Relaxed structures: Ru5Rh

In Ru5Rh, every Rh atom was replaced by Co, Ni or Ir. Each began in the structure of Ru5Rh, and the atoms and the lattice relaxed within its symmetry.

Ru5Ni (P-6m2), held on the lattice of Ru5Rh, relaxed in PBEsol (GPAW):
{"group": "P-6m2", "cell": {"a": 2.693, "c": 12.773}, "sites": [["Ni", "1f", "2/3", "1/3", 0.5], ["Ru", "1c", "1/3", "2/3", 0], ["Ru", "2h", "1/3", "2/3", 0.336], ["Ru", "2i", "2/3", "1/3", 0.1707]]}
